Trigonal TlAu3O2 from first principles

This crystal was derived from CsAg3O2 (P-3m1; itself made from CsCu3O2 by substitution) by replacing Cs by Rb, then replacing Ag by Au, then replacing Rb by Tl.

The geometry is from PBE (VASP, 520 eV cutoff) under symmetry constraints. Single-point runs followed with G0W0@LDA (ABINIT). Values from the machine-learned potential MACE-MPA-0 follow a separate relaxation.

Computing times, on virtual CPUs of a shared server
Method | k-points | One run
PBE (VASP) | 5×5×5 | not given
MS2 (GPAW) | 5×5×5 | 4.1 min on 2 CPUs
HSE06@PBE (GPAW) | 3×3×3 | 98 s on 2 CPUs
G0W0@LDA (ABINIT) | 2×2×2 | not given
MACE-MPA-0 | n/a | under 1 s on 1 CPU
One run is the wall time to compute the 6-atom cell from scratch, at fixed geometry with those k-points, plus any analysis of its bands, orbitals and charges, which differs between methods.

The cell's proportions changed by 24% as it relaxed. A machine-learned potential finds that this structure, once disturbed, distorts and gains at least 12 meV per atom. The G0W0@LDA gap is rough, as its k-mesh is coarse. Spin-orbit coupling is left out of the properties listed below, though the crystal holds Tl.

Method | Band gap (eV) | Formation energy (eV/atom) | Volume per atom (Å³) | Bulk modulus (GPa)
PBE | 0.72 | −0.126 | 22.55 | n/a
G0W0@LDA | 1.30 | n/a | n/a | n/a
MACE-MPA-0 | n/a | −0.159 | 23.76 | 15

In PBE the gap is indirect; the valence edge is mainly Au d and Au s. PBEsol in the program Quantum ESPRESSO disagrees on the volume per atom, giving 19.56 Å³. Local-orbital LDA in the program SIESTA has no result, as it relaxes the parent to another structure.

At 0 K, PBE finds almost no stiffness against one strain.

data_TlAu3O2
_symmetry_space_group_name_H-M 'P-3m1'
_symmetry_Int_Tables_number 164
_cell_length_a 6.208
_cell_length_b 6.208
_cell_length_c 4.054
_cell_angle_alpha 90
_cell_angle_beta 90
_cell_angle_gamma 120
loop_
_atom_site_label
_atom_site_fract_x
_atom_site_fract_y
_atom_site_fract_z
O1 0.6667 0.3333 0.2366
Au1 0 0.5 0
Tl1 0 0 0.5